Computed properties of SbB7N8 (Cmm2)

SbB7N8 was modelled from AlB7N8 (Cmm2; itself made from BN by substitution) by replacing Al by In, then replacing In by Sb.

Method
rev-vdW-DF2: plane-wave DFT (VASP), gave the structure

Computing times, on virtual CPUs of a shared server
Method | k-points | One run
rev-vdW-DF2 (VASP) | 6×6×6 | 2.5 min on 6 CPUs
One run is the wall time to compute the 16-atom cell from scratch, at fixed geometry with those k-points, plus any analysis of its bands, orbitals and charges, which differs between methods.

A machine-learned potential finds that this structure, once disturbed, distorts and gains at least 415 meV per atom. The density of states is a broadened average over interpolated bands, and can be 20% or more from the value at the Fermi level itself.

Properties
Property | rev-vdW-DF2
Formation energy (eV/atom) | −0.626
Volume per atom (Å³) | 9.23
Density of states within 0.4 eV of E_F (states/eV per atom) | 0.18

It has no band gap in rev-vdW-DF2.

Structure
The crystal is orthorhombic (Cmm2). Its primitive cell in extended XYZ format, in Å:
16
Lattice="2.671 -6.02 0 2.671 6.02 0 0 0 4.5901" pbc="T T T"
B 1.44 0 4.59
B 1.335 3.01 0.01
B 3.902 0 4.59
B 1.335 -3.01 0.01
B 2.671 -3.145 2.301
B 2.671 0 2.317
B 2.671 3.145 2.301
N 2.671 -3.033 3.847
N 1.628 0 3.209
N 2.671 3.033 3.847
N 3.714 0 3.209
N 1.335 -3.01 1.531
N 0 0 0.319
N 1.335 3.01 1.531
N 2.671 0 0.859
Sb 0 0 2.25